Computed properties of GaPdMn2N (P4/mmm)

GaPdMn2N was derived from FePdNi2N (P4/mmm) by replacing Ni by Mn, then replacing Fe by Ga.

We optimised the atoms and lattice with plane-wave PBEsol in VASP, keeping the symmetry. We then ran the hybrid HSE06 (VASP) on the result.

Computing times, on virtual CPUs of a shared AMD EPYC server
Method | k-points | One run
PBEsol (VASP) | 9×9×9 | not given
MS-PBEl (VASP) | 9×9×9 | not given
rSCAN (GPAW) | 9×9×9 | 11 min on 8 CPUs
HSE06 (VASP) | 8×8×8 | not given
PBEsol+DMFT (w2dynamics) | 16×16×14 | not given
One run is the wall time to compute the 5-atom cell from scratch, at fixed geometry with those k-points, plus any analysis of its bands, orbitals and charges, which differs between methods. HSE06 (VASP) takes its exact exchange from every second k-point along each axis. DMFT's k-points and times are for primitive cells, which can have fewer atoms, and one run covers its bands and all the iterations of its loop.

The cell's proportions changed by 24% as it relaxed. PBEsol: This metal's phonons change too much with the k-mesh or smearing to give. The formation energy's elemental references include antiferromagnetic fcc Mn. The anisotropy is the energy with the spins across an axis, as a mean over such directions, less that with them along it. Here that axis is the crystal's main axis of symmetry. It is the spin-orbit part alone, with no dipolar or shape energy, for a perfectly ordered crystal at 0 K, from the magnetic force theorem on a finer k-mesh than the one listed (in the first method, 18×18×15). In tests on 17 metals, PBEsol gave the measured sign for 16, but came within a factor of two for only 10. HSE06 tends to make a metal's bands too wide and its moments too large, so a GGA is often nearer to measurement. Bulk GaPdMn2N was computed with parallel spins. At its relaxed geometry under PBEsol, the lower of two antiparallel starts ends about 45 meV per magnetic atom lower, so the moment, gap and stability given are not the ground state's.

The crystal is tetragonal (P4/mmm). Its primitive cell in JSON:
{"lattice_angstrom": [[3.68, 0.0, 0.0], [0.0, 3.68, 0.0], [0.0, 0.0, 4.4315]], "species": ["N", "Ga", "Mn", "Mn", "Pd"], "fractional": [[0.0, 0.0, 0.5], [0.0, 0.0, 0.0], [0.0, 0.5, 0.5], [0.5, 0.0, 0.5], [0.5, 0.5, 0.0]]}

Property | Method and value
Formation energy (eV/atom) | PBEsol gives −0.215
Spin moment per atom (μB) | PBEsol gives 0.83, HSE06 gives 1.48
Volume per atom (Å³) | PBEsol gives 12.00
Magnetocrystalline anisotropy (positive for an easy axis), in meV/atom | PBEsol gives 0.077

It has no band gap in PBEsol, and the states at the Fermi level are mainly Mn d. It has none in HSE06 either. Dynamical mean-field theory (PBEsol+DMFT in w2dynamics; U = 6.8 eV and J = 0.76 eV on Mn d; U = 5.2 eV and J = 0.7 eV on Pd d; a static U of 6 eV on N p) describes the paramagnet at 600 K. Such results depend on U and J, and some true Mott insulators stay metals. The paramagnet is a bad metal, in which d electrons of Mn scatter too strongly to form quasiparticles, so it has no mass enhancement. It has unscreened d moments of up to 2.8 μB.

At 0 K, the machine-learned potential PET-OMat-S finds no imaginary vibration in a supercell of 40 atoms.